Bi2TaVO8 (I-4m2)

Bi2TaVO8 was derived from BiVO4 (I41/amd) by making a 1 + 1 superlattice of V and Ta (110) planes.

HSE06: hybrid DFT (VASP), gave the structure
r2SCAN: meta-GGA DFT (VASP), relaxed for itself
SevenNet-0: machine-learned potential, relaxed for itself
r2SCAN+rVV10: meta-GGA DFT (VASP), at the HSE06 geometry

Computing times, on virtual CPUs of a shared Intel Xeon server
Method | k-points | One run
HSE06 (VASP) | 3×3×3 | 13 min on 16 CPUs
r2SCAN (VASP) | 5×5×5 | 3.7 min on 2 CPUs
r2SCAN+rVV10 (VASP) | 5×5×5 | 6.6 min on 1 CPU
DD-RSH-CAM (VASP) | 3×3×3 | 7.7 min on 16 CPUs
SevenNet-0 | n/a | under 1 s on 1 CPU
One run is the wall time to compute the 12-atom cell from scratch, at fixed geometry with those k-points, plus any analysis of its bands, orbitals and charges, which differs between methods. One run of DD-RSH-CAM (VASP) leaves out the run for its permittivity. Semilocal runs correct the energies, forces and stresses of HSE06 (VASP) for a coarse k-mesh, and a single run's time leaves them out.

Spin-orbit coupling is left out of the properties listed below, though the crystal holds Bi. The HSE06 k-mesh is coarse, which can put its gap about 0.05 eV off.

data_Bi2TaVO8
_symmetry_space_group_name_H-M 'I-4m2'
_symmetry_Int_Tables_number 119
_cell_length_a 7.386
_cell_length_b 7.386
_cell_length_c 6.608
_cell_angle_alpha 90
_cell_angle_beta 90
_cell_angle_gamma 90
loop_
_atom_site_label
_atom_site_fract_x
_atom_site_fract_y
_atom_site_fract_z
O1 0 0.1886 0.317
O2 0.3202 0 0.0875
Ta1 0 0 0.5
V1 0.5 0 0.25
Bi1 0 0.5 0.25
Bi2 0 0 0

Ta has 4 O at 1.84 Å; V has 4 O at 1.71 Å; Bi has 8 O at 2.34 to 2.60 Å.

Property | Method and value
Band gap (eV) | HSE06 gives 4.08, r2SCAN gives 3.05, r2SCAN+rVV10 gives 3.14
Formation energy (eV/atom) | HSE06 gives −2.072, r2SCAN gives −2.208
Volume per atom (Å³) | HSE06 gives 15.02, r2SCAN gives 15.09, SevenNet-0 gives 15.51
Bulk modulus (GPa) | SevenNet-0 gives 124
Harmonic-mean hole mass (m_e) | r2SCAN gives 0.78

In HSE06 the gap is indirect; the valence edge is mainly O p and Bi s.

At 0 K, SevenNet-0 finds no imaginary vibration at the zone centre.